Relaxed structures: Ni4GaAl3

The amount of In in Ni4GaAl3 was varied, by putting it in place of one Al atom (site 1 of 2) in cells of 32 and 16 atoms. In each cell the atoms and the lattice relaxed.

In substituting for Al (site 1 of 2) in Ni4GaAl3 (P4/mmm), 8.33% In, relaxed in PBEsol (VASP):
{"group": "Fmmm", "cell": {"a": 11.502, "b": 11.519, "c": 11.565}, "sites": [["Al", "4a", 0, 0, 0], ["Al", "8c", 0, 0.25, 0.25], ["Al", "8e", 0.25, 0.25, 0], ["Al", "8f", 0.25, 0.25, 0.25], ["Al", "8h", 0, 0.2483, 0], ["Al", "8i", 0, 0, 0.2481], ["Ga", "8d", 0.25, 0, 0.25], ["Ga", "8g", 0.2476, 0, 0], ["In", "4b", 0, 0, 0.5], ["Ni", "32p", 0.1244, 0.1253, 0.1249], ["Ni", "32p", 0.1292, 0.1289, 0.3709]]}

In substituting for Al (site 1 of 2) in Ni4GaAl3 (P4/mmm), 16.7% In, relaxed in PBEsol (VASP):
{"group": "Fmmm", "cell": {"a": 5.799, "b": 11.585, "c": 11.601}, "sites": [["Al", "4a", 0, 0, 0], ["Al", "8c", 0, 0.25, 0.25], ["Al", "8i", 0, 0, 0.2493], ["Ga", "8h", 0, 0.249, 0], ["In", "4b", 0, 0, 0.5], ["Ni", "32p", 0.2409, 0.1286, 0.129]]}
